LiInC12 (P6/mmm)

This crystal was built from LiMgC12 (P6/mmm; itself made from LiC6 by substitution) by replacing Mg by Zn, then replacing Zn by In.

We optimised the atoms and lattice with plane-wave PBE in our DFT code, keeping the symmetry. For comparison we relaxed it with the machine-learned potential MACE-MPA-0 and r2SCAN (our DFT code).

Computing times, on virtual CPUs of a shared Intel Xeon (Granite Rapids) server
Method | k-points | One run
PBE (our DFT code) | 8×8×3 | 68 s on 1 CPU
r2SCAN (our DFT code) | 8×8×3 | 85 s on 1 CPU
MACE-MPA-0 | n/a | 1.1 s on 1 CPU
One run is the wall time to compute the 14-atom cell from scratch, at fixed geometry with those k-points, plus any analysis of its bands, orbitals and charges, which differs between methods.

A machine-learned potential finds that this structure, once disturbed, distorts and gains at least 6 meV per atom. Relaxed with PBE (VASP) in place of PBE (our DFT code), this cell has proportions that differ by 12%, so its geometry is uncertain. The density of states is a broadened average over interpolated bands, and can be 20% or more from the value at the Fermi level itself. The formation energy's elemental references include diamond-cubic C.

The crystal is hexagonal (P6/mmm). Its primitive cell in extended XYZ format, in Å:
14
Lattice="0 -3.7162 2.1456 0 3.7162 2.1456 -12.1891 0 0" pbc="T T T"
Li -6.095 0 0
C -4.195 1.239 0.715
C -4.195 0 2.861
C -4.195 -1.239 0.715
C -4.195 2.478 1.43
C -4.195 0 1.43
C -4.195 -2.478 1.43
C -7.994 1.239 0.715
C -7.994 0 2.861
C -7.994 -1.239 0.715
C -7.994 2.478 1.43
C -7.994 0 1.43
C -7.994 -2.478 1.43
In 0 0 0

At 0 K, PBE finds almost no stiffness against one strain.

Property | Method and value
Formation energy (eV/atom) | PBE gives −0.040, MACE-MPA-0 gives −0.053, r2SCAN gives −0.027
Volume per atom (Å³) | PBE gives 13.88, MACE-MPA-0 gives 11.19, r2SCAN gives 11.68
Density of states within 0.4 eV of E_F (states/eV per atom) | PBE gives 0.25, r2SCAN gives 0.22
Highest phonon at Γ (cm⁻¹) | PBE gives 1398, MACE-MPA-0 gives 1400

It has no band gap in PBE, and the states at the Fermi level are mainly C p and In p. In VASP, PBE gives a volume per atom of 12.45 Å³. The tight-binding model GFN1-xTB has no result, as it relaxes the parent to another structure.